Relaxed structures: Bi2ScFeO6

Biaxial strain was applied to Bi2ScFeO6 in the (11-20) plane. Positive strain is tensile. The atoms and the rest of the lattice relaxed, so that the only stress is the imposed one.

Bi2ScFeO6 (R3), +1% biaxial strain in the (11-20) plane, spin-polarized, relaxed in PBEsol (VASP):
10
Lattice="4.1024 -2.8826 2.7969 0.0957 -5.7671 -0.0021 4.1026 -2.8847 -2.7994" pbc="T T T"
O 2.878 -4.584 -1.541
O 2.895 -7.534 -1.23
O 6.298 -5.105 -1.121
Sc 6.463 -8.993 -0.001
Bi 8.198 -5.773 0.001
Bi 4.131 -5.733 0
Fe 2.29 -3.206 -0.006
O 4.399 -3.515 0.465
O 2.224 -5.076 1.047
O 4.504 -6.378 2.364

Bi2ScFeO6 (R3), +2% biaxial strain in the (11-20) plane, spin-polarized, relaxed in PBEsol (VASP):
10
Lattice="4.1431 -2.909 2.7721 0.0966 -5.8242 -0.0064 4.1431 -2.9153 -2.7785" pbc="T T T"
O 2.901 -4.625 -1.547
O 2.921 -7.615 -1.217
O 6.38 -5.161 -1.115
Sc 6.525 -9.089 -0.003
Bi 4.164 -5.768 -0.001
Bi 8.26 -5.82 0.003
Fe 2.299 -3.247 -0.012
O 4.456 -3.561 0.451
O 2.263 -5.125 1.033
O 4.55 -6.44 2.348

Bi2ScFeO6 (R3), +3% biaxial strain in the (11-20) plane, spin-polarized, relaxed in PBEsol (VASP):
10
Lattice="4.1842 -2.9336 2.7469 0.0976 -5.8813 -0.0147 4.1833 -2.9478 -2.7603" pbc="T T T"
O 2.923 -4.666 -1.556
O 2.946 -7.701 -1.213
O 6.462 -5.218 -1.115
Sc 6.589 -9.184 -0.011
Bi 8.319 -5.869 0.005
Bi 4.2 -5.799 -0.005
Fe 2.305 -3.289 -0.019
O 4.517 -3.608 0.435
O 2.303 -5.171 1.016
O 4.595 -6.499 2.328

Bi2ScFeO6 (R3), +3% biaxial strain in the (11-20) plane, other dimensions held, spin-polarized, relaxed in PBEsol (VASP):
10
Lattice="4.1837 -2.9407 2.8219 0.0976 -5.8813 0 4.1837 -2.9407 -2.8219" pbc="T T T"
O 2.932 -4.697 -1.549
O 2.936 -7.722 -1.255
O 6.469 -5.209 -1.147
Bi 8.414 -11.725 0.003
Sc 6.592 -9.174 0.006
Bi 4.172 -5.778 0.007
Fe 2.314 -3.265 -0.012
O 4.516 -3.606 0.452
O 2.305 -5.181 1.075
O 4.603 -6.528 2.421
